Relaxed structures: ZrTiCu

In ZrTiCu, every Cu atom was replaced by Zn, Pd or Ag. Each began in the structure of ZrTiCu, and the atoms and the lattice relaxed within its symmetry.

ZrTiCu (P4/mmm), relaxed in PBEsol (our DFT code):
{"group": "P4/mmm", "cell": {"a": 3.067, "c": 10.691}, "sites": [["Cu", "1a", 0, 0, 0], ["Cu", "1d", 0.5, 0.5, 0.5], ["Ti", "2h", 0.5, 0.5, 0.1453], ["Zr", "2g", 0, 0, 0.3312]]}

ZrTiCu (P4/mmm), relaxed in optB86b-vdW (VASP):
{"group": "P4/mmm", "cell": {"a": 3.088, "c": 10.741}, "sites": [["Cu", "1a", 0, 0, 0], ["Cu", "1d", 0.5, 0.5, 0.5], ["Ti", "2h", 0.5, 0.5, 0.1455], ["Zr", "2g", 0, 0, 0.3306]]}

ZrTiCu (P4/mmm), relaxed in r2SCAN-L (VASP):
{"group": "P4/mmm", "cell": {"a": 3.101, "c": 10.833}, "sites": [["Cu", "1a", 0, 0, 0], ["Cu", "1d", 0.5, 0.5, 0.5], ["Ti", "2h", 0.5, 0.5, 0.1455], ["Zr", "2g", 0, 0, 0.3306]]}

ZrTiCu (P4/mmm), relaxed in r2SCAN+SOC (our DFT code):
{"group": "P4/mmm", "cell": {"a": 3.092, "c": 10.818}, "sites": [["Cu", "1a", 0, 0, 0], ["Cu", "1d", 0.5, 0.5, 0.5], ["Ti", "2h", 0.5, 0.5, 0.1453], ["Zr", "2g", 0, 0, 0.3311]]}

ZrTiCu (P4/mmm), relaxed in HSE06 (our DFT code):
{"group": "P4/mmm", "cell": {"a": 3.09, "c": 10.922}, "sites": [["Cu", "1a", 0, 0, 0], ["Cu", "1d", 0.5, 0.5, 0.5], ["Ti", "2h", 0.5, 0.5, 0.1472], ["Zr", "2g", 0, 0, 0.3283]]}

ZrTiZn (P4/mmm), relaxed in PBEsol (our DFT code):
{"group": "P4/mmm", "cell": {"a": 3.101, "c": 11.034}, "sites": [["Ti", "2h", 0.5, 0.5, 0.1455], ["Zn", "1a", 0, 0, 0], ["Zn", "1d", 0.5, 0.5, 0.5], ["Zr", "2g", 0, 0, 0.3261]]}

ZrTiZn (P4/mmm), relaxed in optB86b-vdW (VASP):
{"group": "P4/mmm", "cell": {"a": 3.142, "c": 10.943}, "sites": [["Ti", "2h", 0.5, 0.5, 0.1461], ["Zn", "1a", 0, 0, 0], ["Zn", "1d", 0.5, 0.5, 0.5], ["Zr", "2g", 0, 0, 0.3262]]}

ZrTiZn (P4/mmm), relaxed in r2SCAN-L (VASP):
{"group": "P4/mmm", "cell": {"a": 3.166, "c": 10.952}, "sites": [["Ti", "2h", 0.5, 0.5, 0.1464], ["Zn", "1a", 0, 0, 0], ["Zn", "1d", 0.5, 0.5, 0.5], ["Zr", "2g", 0, 0, 0.3275]]}

ZrTiZn (P4/mmm), relaxed in r2SCAN+SOC (our DFT code):
{"group": "P4/mmm", "cell": {"a": 3.166, "c": 10.914}, "sites": [["Ti", "2h", 0.5, 0.5, 0.1466], ["Zn", "1a", 0, 0, 0], ["Zn", "1d", 0.5, 0.5, 0.5], ["Zr", "2g", 0, 0, 0.3278]]}

ZrTiZn (P4/mmm), relaxed in HSE06 (our DFT code):
{"group": "P4/mmm", "cell": {"a": 3.173, "c": 10.949}, "sites": [["Ti", "2h", 0.5, 0.5, 0.1488], ["Zn", "1a", 0, 0, 0], ["Zn", "1d", 0.5, 0.5, 0.5], ["Zr", "2g", 0, 0, 0.3265]]}

ZrTiPd (P4/mmm), relaxed in optB86b-vdW (VASP):
{"group": "P4/mmm", "cell": {"a": 3.181, "c": 10.558}, "sites": [["Pd", "1a", 0, 0, 0], ["Pd", "1d", 0.5, 0.5, 0.5], ["Ti", "2h", 0.5, 0.5, 0.1475], ["Zr", "2g", 0, 0, 0.3277]]}

ZrTiPd (P4/mmm), relaxed in r2SCAN-L (VASP):
{"group": "P4/mmm", "cell": {"a": 3.184, "c": 10.753}, "sites": [["Pd", "1a", 0, 0, 0], ["Pd", "1d", 0.5, 0.5, 0.5], ["Ti", "2h", 0.5, 0.5, 0.1472], ["Zr", "2g", 0, 0, 0.3267]]}

ZrTiPd (P4/mmm), relaxed in HSE06 (our DFT code):
{"group": "P4/mmm", "cell": {"a": 3.158, "c": 10.81}, "sites": [["Pd", "1a", 0, 0, 0], ["Pd", "1d", 0.5, 0.5, 0.5], ["Ti", "2h", 0.5, 0.5, 0.1475], ["Zr", "2g", 0, 0, 0.3262]]}

ZrTiAg (P4/mmm), relaxed in PBEsol (our DFT code):
{"group": "P4/mmm", "cell": {"a": 3.078, "c": 11.764}, "sites": [["Ag", "1a", 0, 0, 0], ["Ag", "1d", 0.5, 0.5, 0.5], ["Ti", "2h", 0.5, 0.5, 0.1553], ["Zr", "2g", 0, 0, 0.3221]]}

ZrTiAg (P4/mmm), relaxed in optB86b-vdW (VASP):
{"group": "P4/mmm", "cell": {"a": 3.099, "c": 11.803}, "sites": [["Ag", "1a", 0, 0, 0], ["Ag", "1d", 0.5, 0.5, 0.5], ["Ti", "2h", 0.5, 0.5, 0.1555], ["Zr", "2g", 0, 0, 0.3218]]}

ZrTiAg (P4/mmm), relaxed in r2SCAN-L (VASP):
{"group": "P4/mmm", "cell": {"a": 3.118, "c": 11.927}, "sites": [["Ag", "1a", 0, 0, 0], ["Ag", "1d", 0.5, 0.5, 0.5], ["Ti", "2h", 0.5, 0.5, 0.1557], ["Zr", "2g", 0, 0, 0.3209]]}

ZrTiAg (P4/mmm), relaxed in r2SCAN+SOC (our DFT code):
{"group": "P4/mmm", "cell": {"a": 3.121, "c": 11.803}, "sites": [["Ag", "1a", 0, 0, 0], ["Ag", "1d", 0.5, 0.5, 0.5], ["Ti", "2h", 0.5, 0.5, 0.1551], ["Zr", "2g", 0, 0, 0.3218]]}

ZrTiAg (P4/mmm), relaxed in HSE06 (our DFT code):
{"group": "P4/mmm", "cell": {"a": 3.121, "c": 11.842}, "sites": [["Ag", "1a", 0, 0, 0], ["Ag", "1d", 0.5, 0.5, 0.5], ["Ti", "2h", 0.5, 0.5, 0.1566], ["Zr", "2g", 0, 0, 0.3206]]}

ZrTiAg (P4/mmm), held on the lattice of ZrTiCu, relaxed in r2SCAN (our DFT code):
{"group": "P4/mmm", "cell": {"a": 3.092, "c": 10.818}, "sites": [["Ag", "1a", 0, 0, 0], ["Ag", "1d", 0.5, 0.5, 0.5], ["Ti", "2h", 0.5, 0.5, 0.1532], ["Zr", "2g", 0, 0, 0.3228]]}

ZrTiAg (P4/mmm), held on the lattice of ZrTiCu, relaxed in PBEsol (our DFT code):
{"group": "P4/mmm", "cell": {"a": 3.067, "c": 10.691}, "sites": [["Ag", "1a", 0, 0, 0], ["Ag", "1d", 0.5, 0.5, 0.5], ["Ti", "2h", 0.5, 0.5, 0.1534], ["Zr", "2g", 0, 0, 0.323]]}

ZrTiAg (P4/mmm), held on the lattice of ZrTiCu, relaxed in optB86b-vdW (VASP):
{"group": "P4/mmm", "cell": {"a": 3.088, "c": 10.74}, "sites": [["Ag", "1a", 0, 0, 0], ["Ag", "1d", 0.5, 0.5, 0.5], ["Ti", "2h", 0.5, 0.5, 0.1534], ["Zr", "2g", 0, 0, 0.3227]]}

ZrTiAg (P4/mmm), held on the lattice of ZrTiCu, relaxed in r2SCAN-L (VASP):
{"group": "P4/mmm", "cell": {"a": 3.101, "c": 10.833}, "sites": [["Ag", "1a", 0, 0, 0], ["Ag", "1d", 0.5, 0.5, 0.5], ["Ti", "2h", 0.5, 0.5, 0.1534], ["Zr", "2g", 0, 0, 0.3224]]}

ZrTiAg (P4/mmm), held on the lattice of ZrTiCu, relaxed in r2SCAN+SOC (our DFT code):
{"group": "P4/mmm", "cell": {"a": 3.092, "c": 10.817}, "sites": [["Ag", "1a", 0, 0, 0], ["Ag", "1d", 0.5, 0.5, 0.5], ["Ti", "2h", 0.5, 0.5, 0.1532], ["Zr", "2g", 0, 0, 0.3228]]}

ZrTiAg (P4/mmm), held on the lattice of ZrTiCu, relaxed in HSE06 (our DFT code):
{"group": "P4/mmm", "cell": {"a": 3.09, "c": 10.921}, "sites": [["Ag", "1a", 0, 0, 0], ["Ag", "1d", 0.5, 0.5, 0.5], ["Ti", "2h", 0.5, 0.5, 0.1544], ["Zr", "2g", 0, 0, 0.3224]]}
